Relaxed structures: La

The crystal structure of La was changed from hcp to fcc, bcc or P63/mmc. The composition was held, and the atoms and the lattice relaxed within each structure's symmetry.

La (Fm-3m), relaxed in PBEsol (GPAW):
{"group": "Fm-3m", "cell": {"a": 5.116}, "sites": [["La", "4a", 0, 0, 0]]}

La (Fm-3m), relaxed in r2SCAN+rVV10 (VASP):
{"group": "Fm-3m", "cell": {"a": 5.232}, "sites": [["La", "4a", 0, 0, 0]]}

La (Im-3m), unstable to distortion according to a learned potential, relaxed in PBEsol (GPAW):
{"group": "Im-3m", "cell": {"a": 4.119}, "sites": [["La", "2a", 0, 0, 0]]}

La (Im-3m), unstable to distortion according to a learned potential, relaxed in PBE (VASP):
{"group": "Im-3m", "cell": {"a": 4.225}, "sites": [["La", "2a", 0, 0, 0]]}

La (Im-3m), unstable to distortion according to a learned potential, relaxed in r2SCAN+rVV10 (VASP):
{"group": "Im-3m", "cell": {"a": 4.216}, "sites": [["La", "2a", 0, 0, 0]]}
